Relaxed structures: Sr2Au2Al

One point defect at a time was put into Sr2Au2Al: Al vacancy; Sr vacancy (8-fold site); Al-on-Au antisite (9-fold site). The perfect cell has 30 atoms. Its lattice was held, and the atoms relaxed.

Sr2Au2Al (C2/m), relaxed in r2SCAN (VASP):
{"group": "C2/m", "cell": {"a": 11.914, "b": 4.512, "c": 11.378, "beta": 119.03}, "sites": [["Al", "4i", 0.2206, 0.5, 0.871], ["Au", "4i", 0.0027, 0.5, 0.3702], ["Au", "4i", 0.1597, 0.5, 0.0677], ["Sr", "4i", 0.0049, 0, 0.1666], ["Sr", "4i", 0.1851, 0, 0.6094]]}

Sr2Au2Al (C2/m), relaxed in PBEsol (VASP):
{"group": "C2/m", "cell": {"a": 11.684, "b": 4.491, "c": 11.273, "beta": 119.5}, "sites": [["Al", "4i", 0.2216, 0.5, 0.8721], ["Au", "4i", 0.0001, 0.5, 0.6286], ["Au", "4i", 0.1501, 0.5, 0.0635], ["Sr", "4i", 0.0046, 0, 0.1696], ["Sr", "4i", 0.1878, 0, 0.6107]]}

A neutral Al vacancy in Sr2Au2Al (C2/m), 30-atom cell, relaxed in r2SCAN (VASP):
29
Lattice="5.9569 -6.7674 0.0006 -5.9569 -6.7674 -0.0006 5.5215 0 -9.9481" pbc="T T T"
Au 6.949 -11.121 -9.355
Au 6.949 -2.414 -9.355
Au 7.006 -6.767 -9.27
Al 8.158 -8.979 -8.628
Al 8.158 -4.556 -8.628
Sr 4.487 -8.862 -8.32
Sr -1.201 -6.767 -8.282
Sr 4.487 -4.673 -8.32
Au 3.546 -11.262 -6.293
Au 3.546 -2.273 -6.293
Sr 1.161 -9.059 -6.081
Sr 7.126 -6.767 -6.055
Sr 1.161 -4.476 -6.081
Au 3.688 -6.767 -5.97
Sr -1.596 -6.767 -3.956
Sr 4.401 -9.051 -3.855
Sr 4.401 -4.484 -3.855
Au 2.003 -11.246 -3.692
Au 2.003 -2.289 -3.692
Au 2.006 -6.767 -3.645
Sr 0.849 -8.98 -1.661
Sr 0.849 -4.555 -1.661
Sr -4.992 -6.767 -1.613
Al -2.634 -9.086 -1.318
Al -2.634 -4.448 -1.318
Al 3.371 -6.767 -1.246
Au -1.581 -6.767 -0.855
Au -1.466 -11.287 -0.624
Au -1.466 -2.248 -0.624

A neutral Al vacancy in Sr2Au2Al (C2/m), 30-atom cell, relaxed in PBEsol (VASP):
29
Lattice="5.8416 -6.7358 -0.0404 -5.8416 -6.7358 0.0404 5.4832 0 -9.8491" pbc="T T T"
Au 6.856 -11.066 -9.294
Au 6.856 -2.406 -9.294
Au 6.813 -6.736 -9.236
Al 8.053 -8.904 -8.575
Al 8.053 -4.567 -8.575
Sr 4.42 -8.825 -8.208
Sr 4.42 -4.647 -8.208
Sr -1.102 -6.736 -8.144
Au 3.497 -11.222 -6.211
Au 3.497 -2.25 -6.211
Sr 1.157 -9.025 -6.006
Sr 7.009 -6.736 -6.031
Sr 1.157 -4.447 -6.006
Au 3.625 -6.736 -5.913
Sr -1.511 -6.736 -3.879
Sr 4.361 -8.987 -3.829
Sr 4.361 -4.485 -3.829
Au 2.032 -11.201 -3.678
Au 2.032 -2.27 -3.678
Au 1.987 -6.736 -3.614
Sr 0.856 -8.955 -1.676
Sr 0.856 -4.516 -1.676
Sr -4.861 -6.736 -1.559
Al -2.562 -9.036 -1.285
Al -2.562 -4.435 -1.285
Al 3.294 -6.736 -1.233
Au -1.449 -6.736 -0.789
Au -1.383 -11.241 -0.582
Au -1.383 -2.231 -0.582

A neutral Sr vacancy (8-fold site) in Sr2Au2Al (C2/m), 30-atom cell, relaxed in r2SCAN (VASP):
29
Lattice="5.9569 -6.7674 0.0006 -5.9569 -6.7674 -0.0006 5.5215 0 -9.9481" pbc="T T T"
Au 6.894 -11.263 -9.33
Au 6.894 -2.272 -9.33
Au 7.286 -6.767 -9.131
Al 8.184 -9.132 -8.74
Al 2.03 -6.767 -8.654
Al 8.184 -4.403 -8.74
Sr 4.708 -8.826 -8.301
Sr -1.337 -6.767 -8.277
Sr 4.708 -4.709 -8.301
Au 3.529 -11.047 -6.368
Au 3.529 -2.488 -6.368
Au 3.242 -6.767 -6.304
Sr 1.054 -9.008 -6.049
Sr 1.054 -4.527 -6.049
Sr 7.598 -6.767 -5.817
Sr 4.425 -9.037 -3.891
Sr 4.425 -4.497 -3.891
Au 1.944 -11.082 -3.633
Au 2.335 -6.767 -3.629
Au 1.944 -2.453 -3.633
Sr 0.737 -8.803 -1.713
Sr 6.909 -6.767 -1.73
Sr 0.737 -4.732 -1.713
Al -2.716 -9.176 -1.24
Al 3.436 -6.767 -1.249
Al -2.716 -4.359 -1.24
Au -1.869 -6.767 -0.776
Au -1.379 -11.27 -0.626
Au -1.379 -2.265 -0.626

A neutral Sr vacancy (8-fold site) in Sr2Au2Al (C2/m), 30-atom cell, relaxed in PBEsol (VASP):
29
Lattice="5.8416 -6.7358 -0.0404 -5.8416 -6.7358 0.0404 5.4832 0 -9.8491" pbc="T T T"
Au 6.812 -11.214 -9.26
Au 6.812 -2.258 -9.26
Au 7.1 -6.736 -9.101
Al 8.076 -9.07 -8.654
Al 8.076 -4.401 -8.654
Al 2.069 -6.736 -8.538
Sr 4.649 -8.826 -8.204
Sr 4.649 -4.645 -8.204
Sr -1.277 -6.736 -8.118
Au 3.421 -11.02 -6.241
Au 3.291 -6.736 -6.217
Au 3.421 -2.451 -6.241
Sr 1.06 -8.933 -5.962
Sr 1.06 -4.539 -5.962
Sr 7.362 -6.736 -5.838
Sr 4.405 -8.967 -3.865
Sr 4.405 -4.505 -3.865
Au 2.023 -11.05 -3.651
Au 2.023 -2.422 -3.651
Au 2.308 -6.736 -3.611
Sr 0.748 -8.778 -1.719
Sr -4.864 -6.736 -1.685
Sr 0.748 -4.693 -1.719
Al -2.643 -9.124 -1.234
Al 3.371 -6.736 -1.247
Al -2.643 -4.348 -1.234
Au -1.742 -6.736 -0.722
Au -1.322 -11.225 -0.594
Au -1.322 -2.247 -0.594

A neutral Al-on-Au antisite (9-fold site) in Sr2Au2Al (C2/m), 30-atom cell, relaxed in r2SCAN (VASP):
30
Lattice="5.9569 -6.7674 0.0006 -5.9569 -6.7674 -0.0006 5.5215 0 -9.9481" pbc="T T T"
Au 7.011 -11.289 -9.278
Au 7.161 -6.767 -9.256
Au 7.011 -2.246 -9.278
Al 8.169 -9.064 -8.69
Al 8.169 -4.471 -8.69
Al 2.146 -6.767 -8.579
Sr 4.659 -8.956 -8.279
Sr -1.307 -6.767 -8.304
Sr 4.659 -4.579 -8.279
Au 3.529 -11.272 -6.283
Au 3.529 -2.263 -6.283
Sr 1.121 -9.115 -6.088
Au 3.339 -6.767 -6.132
Sr 7.149 -6.767 -6.055
Sr 1.121 -4.42 -6.088
Sr 4.4 -9.096 -3.887
Sr -1.611 -6.767 -3.896
Sr 4.4 -4.439 -3.887
Al 2.042 -6.767 -3.817
Au 2.012 -11.273 -3.679
Au 2.012 -2.262 -3.679
Sr 6.848 -6.767 -1.662
Sr 0.851 -9.01 -1.626
Sr 0.851 -4.525 -1.626
Al 3.391 -6.767 -1.368
Al -2.625 -9.067 -1.257
Al -2.625 -4.468 -1.257
Au -1.476 -11.284 -0.666
Au -1.635 -6.767 -0.683
Au -1.476 -2.251 -0.666

A neutral Al-on-Au antisite (9-fold site) in Sr2Au2Al (C2/m), 30-atom cell, relaxed in PBEsol (VASP):
30
Lattice="5.8416 -6.7358 -0.0404 -5.8416 -6.7358 0.0404 5.4832 0 -9.8491" pbc="T T T"
Au 6.882 -11.232 -9.235
Au 6.918 -6.736 -9.224
Au 6.882 -2.24 -9.235
Al 8.048 -8.988 -8.625
Al 8.048 -4.484 -8.625
Al 2.189 -6.736 -8.528
Sr 4.599 -8.946 -8.169
Sr 4.599 -4.526 -8.169
Sr -1.23 -6.736 -8.147
Au 3.455 -11.232 -6.203
Au 3.455 -2.24 -6.203
Au 3.324 -6.736 -6.075
Sr 1.127 -9.061 -6.029
Sr 7.001 -6.736 -6.03
Sr 1.127 -4.411 -6.029
Sr 4.368 -9.052 -3.849
Sr -1.533 -6.736 -3.822
Al 2.04 -6.736 -3.777
Sr 4.368 -4.42 -3.849
Au 2.036 -11.225 -3.658
Au 2.036 -2.246 -3.658
Sr 6.73 -6.736 -1.712
Sr 0.874 -8.99 -1.641
Sr 0.874 -4.482 -1.641
Al 3.322 -6.736 -1.316
Al -2.548 -8.992 -1.224
Al -2.548 -4.479 -1.224
Au -1.388 -11.223 -0.608
Au -1.421 -6.736 -0.622
Au -1.388 -2.248 -0.608
